Crystal record: In5BP6 (C2/m)

This crystal was built from In5GaP6 (C2/m; itself made from InP by substitution) by replacing Ga by B.

How was it computed?
The geometry is from PBEsol (VASP, 520 eV cutoff) under symmetry constraints.

Computing times, on virtual CPUs of a shared AMD EPYC server
Method | k-points | One run
PBEsol (VASP) | 8×5×8 | 3.5 min on 8 CPUs
One run is the wall time to compute the 12-atom cell from scratch, at fixed geometry with those k-points, plus any analysis of its bands, orbitals and charges, which differs between methods.

A machine-learned potential finds that this structure, once disturbed, distorts and gains at least 135 meV per atom. The formation energy's elemental references include orthorhombic P. The density of states is a broadened average over interpolated bands, and can be 20% or more from the value at the Fermi level itself.

Where are the atoms?
The crystal is monoclinic (C2/m). Its primitive cell in POSCAR format:
In5BP6
1.0
0 3.7765 0
-2.277 0 6.2907
9.7602 -1.8882 -0.1722
P B In
6 1 5
Direct
0.0719 0.7407 0.1438
0.7611 0.7578 0.5222
0.4373 0.6688 0.8747
0.5627 0.3312 0.1253
0.2389 0.2422 0.4778
0.9281 0.2593 0.8562
0.5 0.5 0
0 0 0
0.6647 0.9689 0.3295
0.3353 0.0311 0.6705
0.1649 0.5041 0.3299
0.8351 0.4959 0.6701

What is known of its stability?
In PBEsol it is unstable against its elements.

What does the calculation predict?
Method | Formation energy (eV/atom) | Volume per atom (Å³) | Density of states within 0.4 eV of E_F (states/eV per atom)
PBEsol | 0.148 | 19.20 | 0.34

It has no band gap in PBEsol. GAM in the program VASP has no result, as its relaxation didn't settle in 14 steps. r2SCAN in the program VASP has no result, as its relaxation didn't settle in 14 steps.